Zr4AlAsN2 (P-6m2)

Zr4AlAsN2 was built from Ti4AlAsN2 (P-6m2) by replacing Ti by Zr.

r2SCAN: meta-GGA DFT (our DFT code), gave the structure
PBEsol: plane-wave DFT (our DFT code), relaxed for itself
PET-MAD-S 1.6: machine-learned potential, relaxed for itself

Computing times, on virtual CPUs of a shared AMD EPYC server
Method | k-points | One run
r2SCAN (our DFT code) | 15×15×3 | 67 s on 1 CPU
PBEsol (our DFT code) | 15×15×3 | 44 s on 1 CPU
SCAN (VASP) | 15×15×3 | not given
MS-B86bl (VASP) | 15×15×3 | not given
HSE06 (our DFT code) | 12×12×3 | 45 s on 6 CPUs
HISS (our DFT code) | 12×12×3 | 48 s on 6 CPUs
PET-MAD-S 1.6 | n/a | under 1 s on 1 CPU
One run is the wall time to compute the 8-atom cell from scratch, at fixed geometry with those k-points, plus any analysis of its bands, orbitals and charges, which differs between methods.

The resistivity is only the part that phonons cause in a perfect, ordered crystal, by the Boltzmann equation with harmonic phonons and no thermal expansion. In tests, half of 74 compounds measured 1.1 to 2 times r2SCAN's value, or 1.2 to 2.1 times PBEsol's, in part from their defects. A quarter measured more, carbides often several times as much, and a few about a third less than was computed. The mean over directions is the inverse of the mean conductivity, and is near a polycrystal's value. The density of states is a broadened average over interpolated bands, and can be 20% or more from the value at the Fermi level itself.

Hexagonal, P-6m2 (No. 187), with a = 3.349 Å, c = 13.324 Å
N 2h (1/3, 2/3, 0.2634)
Al 1e (2/3, 1/3, 0)
Zr 2i (2/3, 1/3, 0.3575), 2g (0, 0, 0.1716)
As 1b (0, 0, 1/2)

Property | r2SCAN | PBEsol | PET-MAD-S 1.6
Formation energy (eV/atom) | −1.350 | −1.341 | −1.372
Volume per atom (Å³) | 16.18 | 15.79 | 16.17
Resistivity from phonons at 300 K (mean over directions), in μΩ cm | 50.1 | 39.7 | n/a
Bulk modulus (GPa) | n/a | 160 | 144
Density of states at E_F (states/eV per atom) | 0.33 | 0.33 | n/a
Shear modulus (GPa) | n/a | 103 | 99

It has no band gap in r2SCAN, and the states at the Fermi level are mainly Zr d. It has none in HSE06 or HISS either.

At 0 K, r2SCAN finds no imaginary vibration in a supercell of 400 atoms.